Trigonal Bi3RuTi2O9 from first principles

This crystal was modelled from Bi3RuFe2O9 (P-3m1; itself made from BiFeO3 by substitution) by replacing Fe by Ti.

Structure relaxed by r2SCAN in our DFT code. Relaxed separately: PBEsol (our DFT code) and the machine-learned potential SevenNet-l3i5.

Computing times, on virtual CPUs of a shared AMD EPYC server
Method | k-points | One run
r2SCAN (our DFT code) | 6×6×4 | 39 s on 1 CPU
r2SCAN (GPAW) | 6×6×4 | not given
PBEsol (our DFT code) | 6×6×4 | 24 s on 1 CPU
r2SCAN (our DFT code, second run) | 6×6×4 | 31 s on 1 CPU
SevenNet-l3i5 | n/a | under 1 s on 1 CPU
One run is the wall time to compute the 15-atom cell from scratch, at fixed geometry with those k-points, plus any analysis of its bands, orbitals and charges, which differs between methods.

A machine-learned potential finds that this structure, once disturbed, distorts and gains at least 71 meV per atom. The density of states is a broadened average over interpolated bands, and can be 20% or more from the value at the Fermi level itself.

{"space_group": "P-3m1 (No. 164)", "abc_angstrom": [5.532, 5.532, 7.034], "angles": [90, 90, 120], "sites": [["O", "6i", 0.3236, 0.1618, 0.1844], ["O", "3f", 0, 0.5, 0.5], ["Ti", "2d", 0.6667, 0.3333, 0.306], ["Ru", "1a", 0, 0, 0], ["Bi", "2d", 0.3333, 0.6667, 0.2312], ["Bi", "1b", 0, 0, 0.5]]}

At 0 K, PBEsol finds it unstable, with imaginary vibration at the zone centre (down to 136i cm⁻¹).

Formation energy (eV/atom): r2SCAN gives −1.765, PBEsol gives −1.711
Volume per atom (Å³): r2SCAN gives 12.43, PBEsol gives 12.16, SevenNet-l3i5 gives 12.50
Density of states within 0.4 eV of E_F (states/eV per atom): r2SCAN gives 0.25, PBEsol gives 0.29
Highest phonon at Γ (cm⁻¹): PBEsol gives 739, SevenNet-l3i5 gives 732

It has no band gap in r2SCAN. The hybrid HSE06 in our DFT code has no result, as its electronic state failed the program's own checks. PBEsol+DMFT in the program w2dynamics has no result, as it moved more charge than its fixed density allows.